Relaxed structures: HfTi2GeO8

In HfTi2GeO8, one O atom in 16 (next to 1 Ge and 2 Ti) was replaced by N or F. All runs used one cell of 24 atoms, in which the atoms and the lattice relaxed.

HfTi2GeO8 (P2/m), relaxed in PBE (Quantum ESPRESSO):
{"group": "P2/m", "cell": {"a": 4.646, "b": 3.037, "c": 9.329, "beta": 90.27}, "sites": [["Ge", "1f", 0, 0.5, 0.5], ["Hf", "1b", 0, 0.5, 0], ["O", "2m", 0.1881, 0, 0.4057], ["O", "2m", 0.2112, 0, 0.8963], ["O", "2n", 0.2976, 0.5, 0.6421], ["O", "2n", 0.3131, 0.5, 0.1671], ["Ti", "2m", 0.4988, 0, 0.262]]}

N substituting for O (next to 1 Ge and 2 Ti) in HfTi2GeO8 (P2/m), 1 in 16, spin-polarized, relaxed in PBE (Quantum ESPRESSO):
24
Lattice="-4.6521 -3.0544 0.0024 4.6521 -3.0544 -0.0024 -0.0048 3.0544 9.3373" pbc="T T T"
Hf 0.013 -1.527 0.031
O -0.965 -3.065 0.977
O 3.687 -3.044 0.974
O 1.471 -4.582 1.547
O 1.479 -1.527 1.554
Ti 2.319 -3.064 2.444
Ti -2.333 -3.045 2.446
O -1.388 -1.527 3.332
O 3.262 -1.527 3.345
O 0.863 -3.04 3.763
O 0.863 -0.015 3.763
Ge 4.619 -1.527 4.64
Ge 0.015 -1.527 4.675
O -0.92 -3.014 5.533
O -0.92 -0.04 5.533
N -3.331 -1.527 5.993
O 1.39 -1.527 6.002
Ti -2.297 0.014 6.918
Ti 2.355 -0.014 6.916
O -1.449 -1.527 7.791
O -1.439 1.527 7.809
O -3.674 -0.013 8.368
O 0.978 0.013 8.366
Hf -0.003 -1.527 9.324

F substituting for O (next to 1 Ge and 2 Ti) in HfTi2GeO8 (P2/m), 1 in 16, spin-polarized, relaxed in PBE (Quantum ESPRESSO):
24
Lattice="-4.6917 -3.0392 -0.0288 4.6917 -3.0392 0.0288 0.058 3.0392 9.3875" pbc="T T T"
Hf 0.096 -1.52 0.083
O -0.977 -3.035 0.967
O 3.715 -3.043 0.996
O 1.458 -4.559 1.544
O 1.478 -1.52 1.583
Ti -2.341 -2.996 2.424
Ti 2.35 -3.083 2.453
O -1.379 -1.52 3.347
O 3.253 -1.52 3.345
O 0.894 -3.074 3.826
O 0.894 0.035 3.826
Ge 4.592 -1.52 4.595
Ge 0.039 -1.52 4.707
O -0.841 -3.068 5.573
O -0.841 0.029 5.573
F -3.246 -1.52 6.007
O 1.452 -1.52 6.045
Ti 2.44 -0.108 7.009
Ti -2.251 0.108 6.98
O -1.419 -1.52 7.798
O -1.352 1.52 7.894
O -3.648 0.001 8.379
O 1.043 -0.001 8.408
Hf -0.022 -1.52 9.319
